Crystal record: Au5CuSn6 (P-31m)

The starting structure is that of AuSn (P6_3/mmc), with 1/6 of the Au replaced by Cu in one ordered arrangement.

Method
r2SCAN: meta-GGA DFT (our DFT code), gave the structure
PBEsol: plane-wave DFT (our DFT code), relaxed for itself
MACE-MPA-0: machine-learned potential, relaxed for itself

Computing times, on virtual CPUs of a shared AMD EPYC server
Method | k-points | One run
r2SCAN (our DFT code) | 5×5×6 | 83 s on 1 CPU
r2SCAN (VASP) | 5×5×6 | not given
PBEsol (our DFT code) | 5×5×6 | 57 s on 1 CPU
HSE06 (our DFT code) | 5×5×6 | 52 s on 8 CPUs
MACE-MPA-0 | n/a | under 1 s on 1 CPU
One run is the wall time to compute the 12-atom cell from scratch, at fixed geometry with those k-points, plus any analysis of its bands, orbitals and charges, which differs between methods.

The density of states is a broadened average over interpolated bands, and can be 20% or more from the value at the Fermi level itself.

Structure
{"space_group": "P-31m (No. 162)", "abc_angstrom": [7.487, 7.487, 5.499], "angles": [90, 90, 120], "sites": [["Cu", "1b", 0, 0, 0.5], ["Sn", "6k", 0, 0.3236, 0.2597], ["Au", "1a", 0, 0, 0], ["Au", "2d", 0.3333, 0.6667, 0.5], ["Au", "2c", 0.3333, 0.6667, 0]]}

Stability
At 0 K, PBEsol finds no imaginary vibration at the zone centre.

Properties
Formation energy (eV/atom): r2SCAN gives −0.105, PBEsol gives −0.183, MACE-MPA-0 gives −0.153
Volume per atom (Å³): r2SCAN gives 22.24, PBEsol gives 21.83, MACE-MPA-0 gives 23.15
Bulk modulus (GPa): PBEsol gives 92, MACE-MPA-0 gives 74
Density of states within 0.4 eV of E_F (states/eV per atom): r2SCAN gives 0.34, PBEsol gives 0.36
Highest phonon at Γ (cm⁻¹): PBEsol gives 188, MACE-MPA-0 gives 168

It has no band gap in r2SCAN. It has none in HSE06 either.